Relaxed structures: PNO

The amount of C in PNO was varied, by putting it in place of one N atom in cells of 27 and 18 atoms. In each cell the atoms and the lattice relaxed.

PNO (P32), relaxed in HISS:
{"group": "P3_2", "cell": {"a": 4.718, "c": 5.21}, "sites": [["N", "3a", 0.3904, 0.1282, 0.2124], ["O", "3a", 0.1477, 0.4285, 0.4393], ["P", "3a", 0.4745, 0.4618, 0.3327]]}

C substituting for N in PNO (P32), 11.1% C, spin-polarized, relaxed in HSE06:
27
Lattice="4.7434 0.0489 5.2445 2.4015 4.148 -5.2333 -2.3448 4.1474 5.2583" pbc="T T T"
P 1.21 2.207 -1.752
O 2.681 2.372 -1.197
N 2.727 5.708 -0.66
N 0.326 1.564 -0.635
P 1.344 6.075 -0.021
O 0.781 4.721 0.592
O 5.499 4.816 0.61
N 3.624 3.137 1.062
C 1.161 7.263 1.15
P 4.608 4.131 1.747
P -0.103 4.099 1.778
O 1.467 1.3 2.285
O -0.982 5.31 2.3
O 3.738 5.342 2.287
N 5.521 3.632 2.902
N 0.832 3.661 2.946
N 3.239 7.776 2.88
P 1.239 2.269 3.527
P 3.616 6.389 3.489
O 5.103 6.498 4.019
O 2.693 2.435 4.124
N 2.728 5.79 4.612
P 1.351 6.166 5.242
P 3.712 2.011 5.278
O 0.777 4.82 5.834
N 3.673 3.103 6.386
P -0.107 4.176 7.001

C substituting for N in PNO (P32), 11.1% C, spin-polarized, relaxed in PBEsol:
27
Lattice="4.7257 0.0545 5.2479 2.4005 4.1388 -5.2395 -2.3356 4.1352 5.266" pbc="T T T"
P 1.218 2.212 -1.75
O 2.714 2.37 -1.23
N 0.366 1.541 -0.609
N 2.758 5.685 -0.637
P 1.356 6.059 -0.013
O 0.78 4.679 0.569
O 5.483 4.775 0.584
N 3.589 3.112 1.086
C 1.126 7.236 1.165
P -0.113 4.09 1.782
P 4.583 4.124 1.752
O 1.434 1.333 2.25
O 3.706 5.359 2.259
N 5.496 3.661 2.936
N 3.204 7.789 2.918
N 0.823 3.69 2.976
P 1.242 2.28 3.533
P 3.613 6.387 3.498
O 5.125 6.501 3.987
O 2.723 2.437 4.094
N 2.764 5.757 4.649
P 3.712 1.995 5.286
P 1.364 6.135 5.255
O 0.779 4.77 5.821
N 3.638 3.08 6.413
P -0.136 4.165 7.006
O 3.72 5.373 7.522

C substituting for N in PNO (P32), 11.1% C, spin-polarized, relaxed in r2SCAN:
27
Lattice="4.7142 0.0524 5.2353 2.3931 4.1275 -5.2269 -2.33 4.123 5.2518" pbc="T T T"
P 1.212 2.208 -1.745
O 2.698 2.363 -1.219
N 0.357 1.547 -0.611
N 2.746 5.665 -0.647
P 1.352 6.032 -0.02
O 0.776 4.67 0.575
O 5.463 4.769 0.587
N 3.586 3.102 1.082
C 1.138 7.212 1.154
P 4.571 4.113 1.746
P -0.116 4.077 1.778
O 1.439 1.32 2.25
O 3.7 5.341 2.26
N 5.481 3.645 2.921
N 3.205 7.764 2.905
N 0.816 3.668 2.963
P 1.238 2.268 3.52
P 3.605 6.369 3.488
O 5.106 6.473 3.985
O 2.708 2.426 4.089
N 2.749 5.75 4.63
P 1.358 6.12 5.239
P 3.698 1.991 5.272
O 0.775 4.764 5.808
N 3.629 3.073 6.392
P -0.123 4.153 6.99
O 3.717 5.353 7.512

C substituting for N in PNO (P32), 11.1% C, spin-polarized, relaxed in HISS:
27
Lattice="4.7193 0.0499 5.2192 2.3897 4.1275 -5.2075 -2.3332 4.1291 5.2342" pbc="T T T"
P 1.207 2.198 -1.744
O 2.669 2.356 -1.19
N 2.717 5.693 -0.652
N 0.328 1.565 -0.63
P 1.337 6.043 -0.022
O 0.772 4.704 0.594
O 5.467 4.798 0.612
N 3.612 3.118 1.056
C 1.159 7.229 1.139
P 4.582 4.113 1.738
P -0.106 4.081 1.77
O 1.46 1.292 2.281
O -0.974 5.287 2.295
O 3.721 5.318 2.28
N 0.822 3.64 2.93
N 5.486 3.611 2.887
N 3.217 7.735 2.864
P 1.236 2.261 3.511
P 3.6 6.36 3.471
O 5.077 6.461 4.001
O 2.682 2.418 4.106
N 2.716 5.772 4.591
P 1.345 6.136 5.217
P 3.695 2 5.253
O 0.766 4.803 5.809
N 3.661 3.086 6.354
P -0.109 4.16 6.968

C substituting for N in PNO (P32), 16.7% C, spin-polarized, relaxed in HSE06:
18
Lattice="2.3295 -4.147 -0.0264 2.4108 4.1942 0.0229 -0.0078 0.0635 10.5134" pbc="T T T"
O 3.155 0.655 0.616
C 1.104 -0.994 1.096
P 2.216 0.056 1.771
O 1.414 1.326 2.284
N 3.089 -0.463 2.952
P 3.542 -1.852 3.504
O 2.67 2.455 4.114
N 2.643 -2.539 4.576
P 1.289 -2.14 5.244
O 3.106 0.71 5.86
N 1.255 -1.018 6.322
P 2.231 -0.004 6.991
O 1.36 1.197 7.549
N 3.175 -0.511 8.122
P 3.56 -1.899 8.723
O 2.723 2.376 9.267
N 2.68 -2.534 9.843
P 1.293 -2.139 10.466

C substituting for N in PNO (P32), 16.7% C, spin-polarized, relaxed in PBEsol:
18
Lattice="2.3162 -4.1361 -0.0317 2.4092 4.19 0.0241 -0.0169 0.0717 10.5214" pbc="T T T"
O 3.158 0.637 0.608
C 1.072 -0.987 1.094
P 2.184 0.066 1.765
O 1.376 1.358 2.253
N 3.049 -0.425 2.981
P 3.524 -1.831 3.504
O 2.692 2.467 4.084
N 2.659 -2.546 4.601
P 1.284 -2.146 5.249
O 3.086 0.681 5.837
N 1.215 -1.032 6.349
P 2.2 0.001 6.999
O 1.322 1.225 7.526
N 3.147 -0.472 8.158
P 3.551 -1.876 8.732
O 2.754 2.376 9.235
N 2.705 -2.536 9.879
P 1.297 -2.126 10.481

C substituting for N in PNO (P32), 16.7% C, spin-polarized, relaxed in r2SCAN:
18
Lattice="2.313 -4.1244 -0.028 2.4008 4.1753 0.0219 -0.0135 0.0641 10.4963" pbc="T T T"
O 3.137 0.633 0.601
C 1.078 -0.997 1.1
P 2.187 0.059 1.767
O 1.381 1.341 2.259
N 3.054 -0.432 2.969
P 3.523 -1.829 3.5
O 2.684 2.449 4.08
N 2.654 -2.532 4.591
P 1.285 -2.142 5.239
O 3.081 0.679 5.827
N 1.22 -1.032 6.333
P 2.199 -0.002 6.981
O 1.331 1.218 7.509
N 3.139 -0.478 8.134
P 3.542 -1.875 8.71
O 2.735 2.369 9.224
N 2.69 -2.532 9.843
P 1.291 -2.135 10.451

C substituting for N in PNO (P32), 16.7% C, spin-polarized, relaxed in HISS:
18
Lattice="2.3173 -4.1275 -0.0273 2.3985 4.1747 0.024 -0.0073 0.066 10.463" pbc="T T T"
O 3.129 0.656 0.614
C 1.103 -0.994 1.089
P 2.203 0.057 1.763
O 1.407 1.317 2.279
N 3.072 -0.464 2.932
P 3.529 -1.84 3.486
O 2.662 2.437 4.093
N 2.636 -2.514 4.558
P 1.285 -2.13 5.218
O 3.086 0.714 5.836
N 1.254 -1.013 6.289
P 2.216 0.001 6.956
O 1.356 1.195 7.517
N 3.15 -0.511 8.081
P 3.543 -1.886 8.68
O 2.708 2.365 9.226
N 2.667 -2.511 9.796
P 1.286 -2.132 10.414
